Relaxed structures: K2TaCl6

In K2TaCl6, every Ta atom was replaced by Ti, Mo, Sn or W. Each began in the structure of K2TaCl6, and the atoms and the lattice relaxed within its symmetry.

K2TaCl6 (Fm-3m), unstable to distortion according to a learned potential, relaxed in LDA (VASP):
{"group": "Fm-3m", "cell": {"a": 9.5}, "sites": [["Cl", "24e", 0, 0, 0.2499], ["K", "8c", 0.25, 0.25, 0.25], ["Ta", "4a", 0, 0, 0]]}

K2TiCl6 (Fm-3m), unstable to distortion according to a learned potential, relaxed in LDA (VASP):
{"group": "Fm-3m", "cell": {"a": 9.419}, "sites": [["Cl", "24e", 0, 0, 0.2456], ["K", "8c", 0.25, 0.25, 0.25], ["Ti", "4a", 0, 0, 0]]}

K2MoCl6 (Fm-3m), spin-polarized, relaxed in LDA (VASP):
{"group": "Fm-3m", "cell": {"a": 9.446}, "sites": [["Cl", "24e", 0, 0, 0.2484], ["K", "8c", 0.25, 0.25, 0.25], ["Mo", "4a", 0, 0, 0]]}

K2SnCl6 (Fm-3m), unstable to distortion according to a learned potential, relaxed in LDA (VASP):
{"group": "Fm-3m", "cell": {"a": 9.653}, "sites": [["Cl", "24e", 0, 0, 0.2508], ["K", "8c", 0.25, 0.25, 0.25], ["Sn", "4a", 0, 0, 0]]}

K2WCl6 (Fm-3m), relaxed in LDA (VASP):
{"group": "Fm-3m", "cell": {"a": 9.41}, "sites": [["Cl", "24e", 0, 0, 0.2488], ["K", "8c", 0.25, 0.25, 0.25], ["W", "4a", 0, 0, 0]]}
